Relaxed structures: Cs2CdClI3

In Cs2CdClI3, every Cd atom was replaced by Zn or Pb. Each began in the structure of Cs2CdClI3, and the atoms and the lattice relaxed within its symmetry.

Cs2CdClI3 (Immm), relaxed in HSE06 (VASP):
{"group": "Immm", "cell": {"a": 5.478, "b": 5.989, "c": 19.078}, "sites": [["Cd", "2a", 0, 0, 0], ["Cl", "2b", 0, 0.5, 0.5], ["Cs", "4i", 0, 0, 0.3615], ["I", "2d", 0, 0.5, 0], ["I", "4i", 0, 0, 0.155]]}

Cs2CdClI3 (Immm), relaxed in rSCAN (VASP):
{"group": "Immm", "cell": {"a": 5.441, "b": 5.95, "c": 19.065}, "sites": [["Cd", "2a", 0, 0, 0], ["Cl", "2b", 0, 0.5, 0.5], ["Cs", "4i", 0, 0, 0.3614], ["I", "2d", 0, 0.5, 0], ["I", "4i", 0, 0, 0.1561]]}

Cs2ZnClI3 (Immm), unstable to distortion according to a learned potential, relaxed in HSE06 (VASP):
{"group": "Immm", "cell": {"a": 5.367, "b": 5.848, "c": 18.678}, "sites": [["Cl", "2b", 0, 0.5, 0.5], ["Cs", "4i", 0, 0, 0.3619], ["I", "2d", 0, 0.5, 0], ["I", "4i", 0, 0, 0.148], ["Zn", "2a", 0, 0, 0]]}

Cs2ZnClI3 (Immm), unstable to distortion according to a learned potential, relaxed in PBEsol (VASP):
{"group": "Immm", "cell": {"a": 5.24, "b": 5.692, "c": 18.355}, "sites": [["Cl", "2b", 0, 0.5, 0.5], ["Cs", "4i", 0, 0, 0.3608], ["I", "2d", 0, 0.5, 0], ["I", "4i", 0, 0, 0.1504], ["Zn", "2a", 0, 0, 0]]}

Cs2ZnClI3 (Immm), unstable to distortion according to a learned potential, relaxed in rSCAN (VASP):
{"group": "Immm", "cell": {"a": 5.324, "b": 5.802, "c": 18.645}, "sites": [["Cl", "2b", 0, 0.5, 0.5], ["Cs", "4i", 0, 0, 0.361], ["I", "2d", 0, 0.5, 0], ["I", "4i", 0, 0, 0.1493], ["Zn", "2a", 0, 0, 0]]}

Cs2PbClI3 (Immm), unstable to distortion according to a learned potential, relaxed in PBEsol (VASP):
{"group": "Immm", "cell": {"a": 5.614, "b": 6.176, "c": 19.257}, "sites": [["Cl", "2b", 0, 0.5, 0.5], ["Cs", "4i", 0, 0, 0.3611], ["I", "2d", 0, 0.5, 0], ["I", "4i", 0, 0, 0.1656], ["Pb", "2a", 0, 0, 0]]}

Cs2PbClI3 (Immm), unstable to distortion according to a learned potential, relaxed in r2SCAN (VASP):
{"group": "Immm", "cell": {"a": 5.68, "b": 6.26, "c": 19.634}, "sites": [["Cl", "2b", 0, 0.5, 0.5], ["Cs", "4i", 0, 0, 0.3608], ["I", "2d", 0, 0.5, 0], ["I", "4i", 0, 0, 0.1648], ["Pb", "2a", 0, 0, 0]]}

Cs2PbClI3 (Immm), unstable to distortion according to a learned potential, relaxed in rSCAN (VASP):
{"group": "Immm", "cell": {"a": 5.681, "b": 6.269, "c": 19.657}, "sites": [["Cl", "2b", 0, 0.5, 0.5], ["Cs", "4i", 0, 0, 0.3609], ["I", "2d", 0, 0.5, 0], ["I", "4i", 0, 0, 0.1647], ["Pb", "2a", 0, 0, 0]]}

Cs2ZnClI3 (Immm), held on the lattice of Cs2CdClI3, relaxed in HSE06 (VASP):
{"group": "Immm", "cell": {"a": 5.478, "b": 5.989, "c": 19.082}, "sites": [["Cl", "2b", 0, 0.5, 0.5], ["Cs", "4i", 0, 0, 0.3667], ["I", "2d", 0, 0.5, 0], ["I", "4i", 0, 0, 0.1431], ["Zn", "2a", 0, 0, 0]]}

Cs2ZnClI3 (Immm), held on the lattice of Cs2CdClI3, relaxed in PBEsol (VASP):
{"group": "Immm", "cell": {"a": 5.386, "b": 5.856, "c": 18.687}, "sites": [["Cl", "2b", 0, 0.5, 0.5], ["Cs", "4i", 0, 0, 0.3655], ["I", "2d", 0, 0.5, 0], ["I", "4i", 0, 0, 0.1455], ["Zn", "2a", 0, 0, 0]]}

Cs2ZnClI3 (Immm), held on the lattice of Cs2CdClI3, relaxed in r2SCAN (VASP):
{"group": "Immm", "cell": {"a": 5.443, "b": 5.947, "c": 19.054}, "sites": [["Cl", "2b", 0, 0.5, 0.5], ["Cs", "4i", 0, 0, 0.3651], ["I", "2d", 0, 0.5, 0], ["I", "4i", 0, 0, 0.1445], ["Zn", "2a", 0, 0, 0]]}

Cs2ZnClI3 (Immm), held on the lattice of Cs2CdClI3, relaxed in rSCAN (VASP):
{"group": "Immm", "cell": {"a": 5.441, "b": 5.95, "c": 19.065}, "sites": [["Cl", "2b", 0, 0.5, 0.5], ["Cs", "4i", 0, 0, 0.3656], ["I", "2d", 0, 0.5, 0], ["I", "4i", 0, 0, 0.1441], ["Zn", "2a", 0, 0, 0]]}
